Relaxed structures: MgI2

In a sheet of MgI2, one Mg atom in 12 was replaced by Li, Cu or Zn. All runs used one cell of 36 atoms, in which the atoms and the in-plane lattice relaxed.

Li substituting for Mg in a sheet of MgI2, 1 in 12, relaxed in r2SCAN:
36
Lattice="0 -14.4272 0 12.4943 7.2136 0 0 0 16.3792" pbc="T T F"
I 0 -9.61 6.501
I 4.162 -9.618 6.52
I 2.084 -6.009 6.52
I 6.249 -6.014 6.52
I 10.373 -5.989 6.487
I 0 -2.449 6.487
I 4.172 -2.409 6.501
I 8.333 -2.405 6.52
I 2.121 1.225 6.487
I 6.245 1.2 6.52
I 10.41 1.205 6.52
I 8.323 4.805 6.501
Mg 2.049 -10.878 8.19
Mg 0 -7.214 8.19
Mg 4.165 -7.214 8.19
Mg 8.396 -7.214 8.19
Mg 10.445 -3.664 8.19
Mg 6.247 -3.607 8.19
Mg 2.049 -3.55 8.19
Li 0 0 8.19
Mg 4.099 0 8.19
Mg 8.33 0 8.19
Mg 6.247 3.607 8.19
Mg 10.445 3.664 8.19
I 0 -11.978 9.892
I 2.084 -8.419 9.859
I 6.249 -8.413 9.859
I 0 -4.817 9.878
I 4.162 -4.809 9.859
I 8.323 -4.805 9.878
I 2.121 -1.225 9.892
I 6.245 -1.2 9.859
I 10.41 -1.205 9.859
I 4.172 2.409 9.878
I 8.333 2.405 9.859
I 10.373 5.989 9.892

Li substituting for Mg in a sheet of MgI2, 1 in 12, relaxed in PBEsol:
36
Lattice="0 -14.1989 0 12.2966 7.0994 0 0 0 16.3792" pbc="T T F"
I 0 -9.457 6.495
I 4.091 -9.469 6.516
I 2.05 -5.908 6.516
I 6.155 -5.921 6.516
I 10.228 -5.905 6.485
I 0 -2.389 6.485
I 4.106 -2.371 6.495
I 8.206 -2.37 6.516
I 2.069 1.194 6.485
I 6.141 1.178 6.516
I 10.246 1.192 6.516
I 8.19 4.729 6.495
Mg 2.015 -10.709 8.19
Mg 0 -7.099 8.19
Mg 4.099 -7.099 8.19
Mg 8.267 -7.099 8.19
Mg 10.282 -3.61 8.19
Mg 2.015 -3.489 8.19
Mg 6.148 -3.55 8.19
Li 0 0 8.19
Mg 4.029 0 8.19
Mg 8.198 0 8.19
Mg 6.148 3.55 8.19
Mg 10.282 3.61 8.19
I 0 -11.81 9.894
I 2.05 -8.291 9.863
I 6.155 -8.277 9.863
I 0 -4.741 9.884
I 4.091 -4.73 9.863
I 8.19 -4.729 9.884
I 2.069 -1.194 9.894
I 6.141 -1.178 9.863
I 10.246 -1.192 9.863
I 4.106 2.371 9.884
I 8.206 2.37 9.863
I 10.228 5.905 9.894

Cu substituting for Mg in a sheet of MgI2, 1 in 12, spin-polarized, relaxed in r2SCAN:
36
Lattice="0 -14.4461 0 12.5107 7.2231 0 0 0 16.3792" pbc="T T F"
I 0 -9.628 6.517
I 4.161 -9.64 6.52
I 2.082 -6.007 6.52
I 6.268 -6.022 6.52
I 4.173 -2.409 6.517
I 8.349 -2.417 6.52
I 6.243 1.201 6.52
I 10.429 1.216 6.52
I 8.338 4.814 6.517
I 10.494 -6.059 6.568
I 0 -2.328 6.568
I 2.016 1.164 6.568
Mg 2.075 -10.853 8.19
Mg 0 -7.223 8.19
Mg 4.17 -7.223 8.19
Mg 8.362 -7.223 8.19
Mg 2.075 -3.593 8.19
Mg 6.255 -3.612 8.19
Mg 10.436 -3.63 8.19
Cu 0 0 8.19
Mg 4.149 0 8.19
Mg 8.34 0 8.19
Mg 6.255 3.612 8.19
Mg 10.436 3.63 8.19
I 0 -12.118 9.811
I 2.016 -1.164 9.811
I 10.494 6.059 9.811
I 2.082 -8.439 9.859
I 6.268 -8.424 9.859
I 0 -4.818 9.862
I 4.161 -4.806 9.859
I 8.338 -4.814 9.862
I 6.243 -1.201 9.859
I 10.429 -1.216 9.859
I 4.173 2.409 9.862
I 8.349 2.417 9.859

Cu substituting for Mg in a sheet of MgI2, 1 in 12, spin-polarized, relaxed in PBEsol:
36
Lattice="0 -14.241 0 12.3331 7.1205 0 0 0 16.3792" pbc="T T F"
I 0 -9.489 6.513
I 4.101 -9.504 6.516
I 2.052 -5.92 6.516
I 6.181 -5.938 6.516
I 4.115 -2.376 6.513
I 8.232 -2.384 6.516
I 6.152 1.183 6.516
I 10.281 1.201 6.516
I 8.218 4.745 6.513
I 10.361 -5.982 6.577
I 0 -2.277 6.577
I 1.972 1.138 6.577
Mg 2.045 -10.7 8.19
Mg 0 -7.121 8.19
Mg 4.111 -7.121 8.19
Mg 8.244 -7.121 8.19
Mg 6.167 -3.56 8.19
Mg 10.289 -3.579 8.19
Mg 2.045 -3.541 8.19
Cu 0 0 8.19
Mg 4.089 0 8.19
Mg 8.222 0 8.19
Mg 6.167 3.56 8.19
Mg 10.289 3.579 8.19
I 0 -11.964 9.802
I 1.972 -1.138 9.802
I 10.361 5.982 9.802
I 2.052 -8.322 9.863
I 6.181 -8.303 9.863
I 0 -4.752 9.866
I 4.101 -4.737 9.863
I 8.218 -4.745 9.866
I 6.152 -1.183 9.863
I 10.281 -1.201 9.863
I 4.115 2.376 9.866
I 8.232 2.384 9.863

Zn substituting for Mg in a sheet of MgI2, 1 in 12, relaxed in r2SCAN:
36
Lattice="0 -14.4672 0 12.5289 7.2336 0 0 0 16.3792" pbc="T T F"
I 4.171 -9.651 6.522
I 0 -9.645 6.521
I 10.486 -6.054 6.548
I 2.086 -6.021 6.522
I 6.272 -6.03 6.522
I 0 -2.359 6.548
I 4.176 -2.411 6.521
I 8.358 -2.417 6.522
I 2.043 1.18 6.548
I 6.257 1.204 6.522
I 10.443 1.213 6.522
I 8.353 4.822 6.521
Mg 2.082 -10.861 8.19
Mg 0 -7.234 8.19
Mg 4.176 -7.234 8.19
Mg 8.365 -7.234 8.19
Mg 2.082 -3.606 8.19
Mg 6.264 -3.617 8.19
Mg 10.447 -3.628 8.19
Zn 0 0 8.19
Mg 4.164 0 8.19
Mg 8.353 0 8.19
Mg 6.264 3.617 8.19
Mg 10.447 3.628 8.19
I 0 -12.108 9.831
I 2.043 -1.18 9.831
I 10.486 6.054 9.831
I 2.086 -8.447 9.857
I 6.272 -8.438 9.857
I 0 -4.822 9.858
I 4.171 -4.817 9.857
I 8.353 -4.822 9.858
I 6.257 -1.204 9.857
I 10.443 -1.213 9.857
I 4.176 2.411 9.858
I 8.358 2.417 9.857

Zn substituting for Mg in a sheet of MgI2, 1 in 12, relaxed in PBEsol:
36
Lattice="0 -14.2672 0 12.3557 7.1336 0 0 0 16.3792" pbc="T T F"
I 0 -9.511 6.517
I 4.113 -9.518 6.519
I 2.057 -5.937 6.519
I 6.186 -5.947 6.519
I 4.119 -2.378 6.517
I 8.243 -2.384 6.519
I 6.17 1.187 6.519
I 10.299 1.197 6.519
I 8.236 4.755 6.517
I 10.348 -5.974 6.551
I 0 -2.319 6.551
I 2.008 1.159 6.551
Mg 2.053 -10.71 8.19
Mg 0 -7.134 8.19
Mg 4.119 -7.134 8.19
Mg 8.249 -7.134 8.19
Mg 2.053 -3.557 8.19
Mg 6.178 -3.567 8.19
Mg 10.302 -3.577 8.19
Zn 0 0 8.19
Mg 4.107 0 8.19
Mg 8.237 0 8.19
Mg 6.178 3.567 8.19
Mg 10.302 3.577 8.19
I 0 -11.949 9.828
I 2.008 -1.159 9.828
I 10.348 5.974 9.828
I 2.057 -8.331 9.861
I 6.186 -8.321 9.861
I 0 -4.757 9.862
I 8.236 -4.755 9.862
I 4.113 -4.75 9.861
I 6.17 -1.187 9.861
I 10.299 -1.197 9.861
I 4.119 2.378 9.862
I 8.243 2.384 9.861
